Computed properties of Hf2SnS4Te2 (Cm)

This crystal was built from Hf2SnS4Se2 (Cm; itself made from HfS2 by substitution) by replacing Se by Te.

How was it computed?
Our DFT code relaxed the cell in r2SCAN+D3(BJ), with our DFT code's soft PAW datasets, plane waves to 500 eV, Gaussian smearing of 0.1 eV. That geometry also served for LDA (GPAW). A copy was also relaxed with rVV10 (our DFT code).

Computing times, on virtual CPUs of a shared AMD EPYC server
Method | k-points | One run
r2SCAN+D3(BJ) (our DFT code) | 8×8×4 | 3.7 min on 1 CPU
rVV10 (our DFT code) | 8×8×4 | 1.8 min on 1 CPU
LDA (GPAW) | 8×8×4 | not given
r2SCAN-L (VASP) | 8×8×4 | not given
r2SCAN (our DFT code) | 8×8×4 | 3.8 min on 2 CPUs
HISS (our DFT code) | 5×5×2 | 2.2 min on 2 CPUs
HSE06+D3(BJ) (VASP) | 5×5×2 | not given
One run is the wall time to compute the 9-atom cell from scratch, at fixed geometry with those k-points, plus any analysis of its bands, orbitals and charges, which differs between methods.

The formation energy's elemental references include the S8 molecule. The density of states is a broadened average over interpolated bands, and can be 20% or more from the value at the Fermi level itself.

Where are the atoms?
The crystal is monoclinic (Cm). Its primitive cell in fractional coordinates:
a, b, c = 3.704, 7.42, 9.788 Å; α, β, γ = 109.66°, 90°, 104.46°
S 0.8181 0.6361 0.8344
S 0.1839 0.3678 0.1603
S 0.4681 0.9362 0.1586
S 0.8534 0.7068 0.4968
Te 0.1238 0.2476 0.5266
Te 0.5516 0.1033 0.818
Sn 0.6656 0.3311 0.3296
Hf 0.9937 0.9875 0.0076
Hf 0.3418 0.6835 0.668

What does the calculation predict?
Formation energy (eV/atom): r2SCAN+D3(BJ) gives −1.147, rVV10 gives −0.996
Volume per atom (Å³): r2SCAN+D3(BJ) gives 27.14, rVV10 gives 27.90
Bulk modulus (GPa): rVV10 gives 23
Density of states within 0.4 eV of E_F (states/eV per atom): r2SCAN+D3(BJ) gives 0.19, rVV10 gives 0.28, LDA gives 0.24
Shear modulus (GPa): rVV10 gives 8

It has no band gap in r2SCAN+D3(BJ).

What is known of its stability?
At 0 K, r2SCAN+D3(BJ) finds no imaginary vibration at the zone centre.